Relaxed structures: C10H6S2

In C10H6S2, every S atom was replaced by O or Te. Each began in the structure of C10H6S2, and the atoms and the lattice relaxed within its symmetry.

C10H6O2 (P-1), relaxed in HSE06+D3 (VASP):
{"group": "P-1", "cell": {"a": 5.82, "b": 7.378, "c": 8.943, "alpha": 104.47, "beta": 99.05, "gamma": 92.09}, "sites": [["C", "2i", 0.0482, 0.8394, 0.6326], ["C", "2i", 0.086, 0.0303, 0.1533], ["C", "2i", 0.134, 0.9081, 0.8936], ["C", "2i", 0.2152, 0.8231, 0.7504], ["C", "2i", 0.2257, 0.9389, 0.0523], ["C", "2i", 0.269, 0.4041, 0.9715], ["C", "2i", 0.3085, 0.5466, 0.2733], ["C", "2i", 0.3759, 0.5052, 0.1211], ["C", "2i", 0.3992, 0.4033, 0.8555], ["C", "2i", 0.4879, 0.6557, 0.3731], ["H", "2i", 0.0337, 0.7989, 0.5069], ["H", "2i", 0.0975, 0.3312, 0.9479], ["H", "2i", 0.1472, 0.5007, 0.3026], ["H", "2i", 0.3776, 0.7596, 0.7391], ["H", "2i", 0.3932, 0.8938, 0.0932], ["H", "2i", 0.484, 0.2787, 0.503], ["O", "2i", 0.1372, 0.0732, 0.3133], ["O", "2i", 0.3321, 0.3118, 0.7007]]}

C10H6O2 (P-1), relaxed in rVV10 (our DFT code):
{"group": "P-1", "cell": {"a": 5.747, "b": 7.115, "c": 9.166, "alpha": 108.25, "beta": 98.79, "gamma": 90.57}, "sites": [["C", "2i", 0.0393, 0.8232, 0.6276], ["C", "2i", 0.094, 0.0363, 0.1514], ["C", "2i", 0.1348, 0.901, 0.8877], ["C", "2i", 0.2146, 0.8098, 0.7413], ["C", "2i", 0.2347, 0.9381, 0.0447], ["C", "2i", 0.264, 0.4017, 0.9642], ["C", "2i", 0.2958, 0.547, 0.2681], ["C", "2i", 0.3696, 0.5045, 0.118], ["C", "2i", 0.4005, 0.4018, 0.8519], ["C", "2i", 0.4759, 0.6596, 0.3749], ["H", "2i", 0.0201, 0.7785, 0.5018], ["H", "2i", 0.0889, 0.3274, 0.9353], ["H", "2i", 0.1295, 0.4999, 0.2922], ["H", "2i", 0.382, 0.744, 0.7245], ["H", "2i", 0.409, 0.893, 0.0796], ["H", "2i", 0.4989, 0.2716, 0.5], ["O", "2i", 0.1526, 0.0844, 0.3118], ["O", "2i", 0.3353, 0.3066, 0.6935]]}

C10H6O2 (P-1), relaxed in r2SCAN+D3(BJ) (our DFT code):
{"group": "P-1", "cell": {"a": 5.763, "b": 7.089, "c": 9.154, "alpha": 107.92, "beta": 98.75, "gamma": 90.77}, "sites": [["C", "2i", 0.0411, 0.8252, 0.631], ["C", "2i", 0.0922, 0.0368, 0.1507], ["C", "2i", 0.135, 0.9025, 0.8894], ["C", "2i", 0.2153, 0.8126, 0.7441], ["C", "2i", 0.2331, 0.9399, 0.0457], ["C", "2i", 0.2651, 0.4027, 0.9644], ["C", "2i", 0.2968, 0.5475, 0.2664], ["C", "2i", 0.37, 0.5048, 0.1171], ["C", "2i", 0.4011, 0.4026, 0.853], ["C", "2i", 0.4767, 0.6587, 0.3719], ["H", "2i", 0.0226, 0.7809, 0.506], ["H", "2i", 0.0911, 0.3292, 0.9359], ["H", "2i", 0.1316, 0.5012, 0.2907], ["H", "2i", 0.3815, 0.7481, 0.728], ["H", "2i", 0.4059, 0.8959, 0.0813], ["H", "2i", 0.498, 0.2734, 0.5038], ["O", "2i", 0.1486, 0.0847, 0.3094], ["O", "2i", 0.3372, 0.3087, 0.6964]]}
